MgAl2NbO6 (R32)

This crystal was modelled from BaAl2TiO6 (R32; itself made from LaAlO3 by substitution) by replacing Ti by Hf, then replacing Ba by Mg, then replacing Hf by Nb.

r2SCAN: meta-GGA DFT (our DFT code), gave the structure
MACE-MPA-0: machine-learned potential, relaxed for itself
LDA: plane-wave DFT (our DFT code), relaxed for itself

Computing times, on virtual CPUs of a shared Intel Xeon (Granite Rapids) server
Method | k-points | One run
r2SCAN (our DFT code) | 8×8×8 | 2.1 min on 1 CPU
r2SCAN (VASP) | 8×8×8 | not given
LDA (our DFT code) | 8×8×8 | 21 s on 1 CPU
SCAN (VASP) | 8×8×8 | not given
MACE-MPA-0 | n/a | under 1 s on 1 CPU
One run is the wall time to compute the 10-atom cell from scratch, at fixed geometry with those k-points, plus any analysis of its bands, orbitals and charges, which differs between methods.

A machine-learned potential finds that this structure, once disturbed, distorts and gains at least 55 meV per atom. The density of states is a broadened average over interpolated bands, and can be 20% or more from the value at the Fermi level itself.

The crystal is trigonal (R32). Its primitive cell in extended XYZ format, in Å:
10
Lattice="2.5359 1.4641 4.2014 -2.5359 1.4641 4.2014 0 -2.9282 4.2014" pbc="T T T"
O 1.544 -0.254 4.201
O -0.992 -1.21 4.201
O -0.552 1.464 4.201
O 0.982 1.7 6.302
O -1.963 0 6.302
O 0.982 -1.7 6.302
Al 0 0 9.397
Al 0 0 3.207
Nb 0 0 6.302
Mg 0 0 0

At 0 K, MACE-MPA-0 finds it unstable, with imaginary vibration at the zone centre (down to 261i cm⁻¹).

Method | Formation energy (eV/atom) | Volume per atom (Å³) | Density of states at E_F (states/eV per atom)
r2SCAN | −2.848 | 9.36 | 0.45
MACE-MPA-0 | −2.765 | 9.58 | n/a
LDA | −2.966 | 9.09 | 0.46

It has no band gap in r2SCAN, and the states at the Fermi level are mainly Nb d.